Relaxed structures: Cs2TaOCl5

In Cs2TaOCl5, a fraction x of the Cl atoms was replaced by Br. Every composition used one cell of 9 atoms with 5 of these sites, and the atoms and the lattice relaxed.

Cs2TaOBrCl4 (I4mm), relaxed in PBEsol (our DFT code):
{"group": "I4mm", "cell": {"a": 7.137, "c": 10.757}, "sites": [["Br", "2a", 0, 0, 0.4893], ["Cl", "8c", 0.2361, 0.2361, 0.2503], ["Cs", "4b", 0, 0.5, 0.4989], ["O", "2a", 0, 0, 0.0652], ["Ta", "2a", 0, 0, 0.2273]]}

Cs2TaOBrCl4 (I4mm), relaxed in LDA (SIESTA):
{"group": "I4mm", "cell": {"a": 6.876, "c": 10.277}, "sites": [["Br", "2a", 0, 0, 0.4966], ["Cl", "8c", 0.2431, 0.2431, 0.2509], ["Cs", "4b", 0, 0.5, 0.4982], ["O", "2a", 0, 0, 0.0571], ["Ta", "2a", 0, 0, 0.2269]]}

Cs2TaOBr3Cl2 (Fmm2), relaxed in PBEsol (our DFT code):
{"group": "Fmm2", "cell": {"a": 10.16, "b": 10.273, "c": 10.977}, "sites": [["Br", "4a", 0, 0, 0.5159], ["Br", "8d", 0.2491, 0, 0.2498], ["Cl", "8c", 0, 0.2317, 0.75], ["Cs", "8b", 0.25, 0.25, 0.0004], ["O", "4a", 0, 0, 0.9308], ["Ta", "4a", 0, 0, 0.7721]]}

Cs2TaOBr3Cl2 (Fmm2), relaxed in TM (VASP):
{"group": "Fmm2", "cell": {"a": 10.052, "b": 10.301, "c": 10.85}, "sites": [["Br", "4a", 0, 0, 0.513], ["Br", "8d", 0.2458, 0, 0.249], ["Cl", "8c", 0, 0.2325, 0.7507], ["Cs", "8b", 0.25, 0.25, 0.5], ["O", "4a", 0, 0, 0.9342], ["Ta", "4a", 0, 0, 0.7727]]}

Cs2TaOBr3Cl2 (Fmm2), relaxed in LDA (SIESTA):
{"group": "Fmm2", "cell": {"a": 9.721, "b": 9.984, "c": 10.518}, "sites": [["Br", "4a", 0, 0, 0.5096], ["Br", "8d", 0.2408, 0, 0.2483], ["Cl", "8c", 0, 0.2367, 0.7501], ["Cs", "8b", 0.25, 0.25, 0.0008], ["O", "4a", 0, 0, 0.9386], ["Ta", "4a", 0, 0, 0.7728]]}

Cs2TaOBr4Cl (I4mm), relaxed in PBEsol (our DFT code):
{"group": "I4mm", "cell": {"a": 7.29, "c": 10.944}, "sites": [["Br", "8c", 0.2475, 0.2475, 0.2512], ["Cl", "2a", 0, 0, 0.4699], ["Cs", "4b", 0, 0.5, 0.0005], ["O", "2a", 0, 0, 0.0728], ["Ta", "2a", 0, 0, 0.2321]]}

Cs2TaOBr4Cl (I4mm), relaxed in LDA (SIESTA):
{"group": "I4mm", "cell": {"a": 7.049, "c": 10.498}, "sites": [["Br", "8c", 0.2467, 0.2467, 0.7516], ["Cl", "2a", 0, 0, 0.4767], ["Cs", "4b", 0, 0.5, 0.0004], ["O", "2a", 0, 0, 0.0652], ["Ta", "2a", 0, 0, 0.2314]]}

Cs2TaOBr5 (I4mm), relaxed in r2SCAN (our DFT code):
{"group": "I4mm", "cell": {"a": 7.483, "c": 11.221}, "sites": [["Br", "2a", 0, 0, 0.4812], ["Br", "8c", 0.2421, 0.2421, 0.2492], ["Cs", "4b", 0, 0.5, 0.4997], ["O", "2a", 0, 0, 0.0746], ["Ta", "2a", 0, 0, 0.2287]]}

Cs2TaOBr5 (I4mm), relaxed in TM (VASP):
{"group": "I4mm", "cell": {"a": 7.343, "c": 10.932}, "sites": [["Br", "2a", 0, 0, 0.4854], ["Br", "8c", 0.2461, 0.2461, 0.2499], ["Cs", "4b", 0, 0.5, 0.4999], ["O", "2a", 0, 0, 0.0679], ["Ta", "2a", 0, 0, 0.228]]}
